Relaxed structures: AlBAs2

Films of AlBAs2 with (11-20) faces were cut to different thicknesses. Each has the bulk's composition, and bare surfaces. Indices refer to the conventional cell of the ordered crystal (R3m). On the cubic axes of the simpler crystal in which B and Al aren't told apart, (11-20) is of the type {110}. The in-plane lattice was held at the bulk's, and all atoms relaxed.

The (11-20) surface of AlBAs2 (R3m), 3.7 Å film, relaxed in PBEsol (VASP):
8
Lattice="6.5586 -0.0008 0 -2.0619 6.0277 0 0 0 14.8389" pbc="T T F"
As 0.794 3.766 6.079
As 5.492 0.992 6.676
B -0.805 2.982 7.079
Al 1.357 5.82 7.261
Al 2.388 2.806 7.578
B -1.836 5.996 7.759
As 4.461 4.006 8.163
As 1.825 0.752 8.76

The (11-20) surface of AlBAs2 (R3m), 5.5 Å film, relaxed in PBEsol (VASP):
12
Lattice="6.5586 -0.0008 0 -2.0619 6.0277 0 0 0 16.6777" pbc="T T F"
As 0.893 3.556 6.078
Al 1.293 5.776 6.772
As 5.485 0.994 7.054
B -0.571 3.002 7.446
As 1.938 0.827 8.339
Al 1.909 3.269 8.339
As 4.39 3.961 8.339
B -1.922 5.969 8.339
B -0.571 3.002 9.232
As 5.485 0.994 9.624
Al 1.293 5.776 9.906
As 0.893 3.556 10.6

The (11-20) surface of AlBAs2 (R3m), 7.4 Å film, relaxed in PBEsol (VASP):
16
Lattice="6.5586 -0.0008 0 -2.0619 6.0277 0 0 0 18.5166" pbc="T T F"
As 0.869 3.612 5.985
As 5.678 0.888 6.66
Al 1.392 5.835 6.874
B -0.769 2.948 7.017
Al 2.14 3.114 8.056
As 4.528 3.899 8.332
B 6.531 0.043 8.425
As 1.928 0.755 8.44
B 5.5 3.057 10.092
As 0.897 3.768 10.077
As 5.559 0.885 10.184
Al 3.171 0.1 10.46
B -1.8 5.962 11.499
Al 2.423 2.821 11.643
As 4.647 3.902 11.857
As 1.9 0.598 12.531

The (11-20) surface of AlBAs2 (R3m), 9.2 Å film, relaxed in PBEsol (VASP):
20
Lattice="6.5586 -0.0008 0 -2.0619 6.0277 0 0 0 20.3555" pbc="T T F"
As 0.88 3.552 6.022
As 5.675 0.882 6.651
Al 1.41 5.805 6.792
B -0.767 2.929 7.068
Al 2.142 3.111 8.139
As 1.923 0.741 8.281
B -0.018 0.063 8.434
As 4.545 3.904 8.409
Al 3.27 0.105 10.178
As 5.62 0.848 10.178
B -1.044 3.054 10.178
As 0.95 3.737 10.178
B -0.018 0.063 11.921
As 4.545 3.904 11.946
As 1.923 0.741 12.074
Al 2.142 3.111 12.217
B -0.767 2.929 13.288
Al 1.41 5.805 13.563
As 5.675 0.882 13.704
As 0.88 3.552 14.333
